Relaxed structures: Ge2S3Se

In Ge2S3Se, a fraction x of the S atoms was replaced by Te. Every composition used one cell of 6 atoms with 3 of these sites, and the atoms and the lattice relaxed.

Ge2S3Se (Cm), relaxed in rVV10 (our DFT code):
{"group": "Cm", "cell": {"a": 10.785, "b": 6.021, "c": 5.882, "beta": 122.38}, "sites": [["Ge", "4b", 0.4999, 0.2519, 0.001], ["S", "2a", 0.1252, 0.5, 0.3377], ["S", "2a", 0.1306, 0, 0.9199], ["S", "2a", 0.3754, 0.5, 0.097], ["Se", "2a", 0.3651, 0, 0.6293]]}

Ge2S3Se (Cm), relaxed in vdW-DF3-opt1 (Quantum ESPRESSO):
{"group": "Cm", "cell": {"a": 10.516, "b": 5.936, "c": 5.952, "beta": 123.68}, "sites": [["Ge", "4b", 0.0001, 0.2482, 0.9992], ["S", "2a", 0.1286, 0, 0.9116], ["S", "2a", 0.3664, 0.5, 0.0747], ["S", "2a", 0.3729, 0, 0.6625], ["Se", "2a", 0.1357, 0.5, 0.367]]}

Ge2S3Se (Cm), relaxed in LDA (SIESTA):
{"group": "Cm", "cell": {"a": 10.245, "b": 5.924, "c": 5.873, "beta": 123.83}, "sites": [["Ge", "4b", 0.0001, 0.2483, 0.9981], ["S", "2a", 0.134, 0, 0.9117], ["S", "2a", 0.3616, 0.5, 0.0745], ["S", "2a", 0.3706, 0, 0.6534], ["Se", "2a", 0.1375, 0.5, 0.3782]]}

Ge2TeS2Se (Cm), relaxed in vdW-DF3-opt1 (Quantum ESPRESSO):
{"group": "Cm", "cell": {"a": 10.74, "b": 6.085, "c": 6.244, "beta": 123.0}, "sites": [["Ge", "4b", 0.4992, 0.248, 0.9912], ["S", "2a", 0.1204, 0.5, 0.8998], ["S", "2a", 0.3796, 0.5, 0.6746], ["Se", "2a", 0.3541, 0, 0.0639], ["Te", "2a", 0.1437, 0, 0.3855]]}

Ge2TeS2Se (Cm), relaxed in r2SCAN+D3(BJ) (our DFT code):
{"group": "Cm", "cell": {"a": 11.047, "b": 6.085, "c": 6.379, "beta": 122.48}, "sites": [["Ge", "4b", 0.4989, 0.2475, 0.9925], ["S", "2a", 0.1153, 0.5, 0.9034], ["S", "2a", 0.3868, 0.5, 0.69], ["Se", "2a", 0.3564, 0, 0.0568], ["Te", "2a", 0.1398, 0, 0.371]]}

Ge2TeS2Se (Cm), relaxed in HSE06+D3(BJ) (our DFT code):
{"group": "Cm", "cell": {"a": 10.895, "b": 6.028, "c": 6.002, "beta": 121.53}, "sites": [["Ge", "4b", 0.4987, 0.2475, 0.9905], ["S", "2a", 0.1132, 0.5, 0.8866], ["S", "2a", 0.3813, 0.5, 0.6745], ["Se", "2a", 0.3619, 0, 0.0793], ["Te", "2a", 0.1423, 0, 0.3849]]}

Ge2TeS2Se (Cm), relaxed in LDA (SIESTA):
{"group": "Cm", "cell": {"a": 10.507, "b": 6.058, "c": 6.12, "beta": 122.98}, "sites": [["Ge", "4b", 0.4997, 0.249, 0.9897], ["S", "2a", 0.125, 0.5, 0.8976], ["S", "2a", 0.3759, 0.5, 0.6631], ["Se", "2a", 0.3515, 0, 0.0706], ["Te", "2a", 0.1443, 0, 0.3956]]}

Ge2Te2SSe (Cm), relaxed in r2SCAN+D3(BJ) (our DFT code):
{"group": "Cm", "cell": {"a": 11.489, "b": 6.261, "c": 6.42, "beta": 123.11}, "sites": [["Ge", "4b", 0.0036, 0.2471, 0.004], ["S", "2a", 0.1215, 0, 0.3037], ["Se", "2a", 0.1359, 0.5, 0.9375], ["Te", "2a", 0.3684, 0.5, 0.6237], ["Te", "2a", 0.3709, 0, 0.1207]]}

Ge2Te2SSe (Cm), relaxed in HSE06+D3(BJ) (our DFT code):
{"group": "Cm", "cell": {"a": 11.155, "b": 6.185, "c": 6.139, "beta": 122.71}, "sites": [["Ge", "4b", 0.4957, 0.2528, 0.9947], ["S", "2a", 0.376, 0.5, 0.6811], ["Se", "2a", 0.3625, 0, 0.0734], ["Te", "2a", 0.1325, 0.5, 0.8738], ["Te", "2a", 0.1338, 0, 0.3887]]}

Ge2Te3Se (Cm), relaxed in r2SCAN+D3(BJ) (our DFT code):
{"group": "Cm", "cell": {"a": 11.529, "b": 6.476, "c": 6.703, "beta": 125.32}, "sites": [["Ge", "4b", 0.4982, 0.2463, 0.0044], ["Se", "2a", 0.3716, 0, 0.0765], ["Te", "2a", 0.1333, 0, 0.371], ["Te", "2a", 0.1379, 0.5, 0.9118], ["Te", "2a", 0.357, 0.5, 0.6382]]}

Ge2Te3Se (Cm), relaxed in HSE06+D3(BJ) (our DFT code):
{"group": "Cm", "cell": {"a": 11.076, "b": 6.365, "c": 6.41, "beta": 124.95}, "sites": [["Ge", "4b", 0.4978, 0.2466, 0.0053], ["Se", "2a", 0.3669, 0, 0.0855], ["Te", "2a", 0.1393, 0, 0.3865], ["Te", "2a", 0.1402, 0.5, 0.901], ["Te", "2a", 0.3541, 0.5, 0.6226]]}
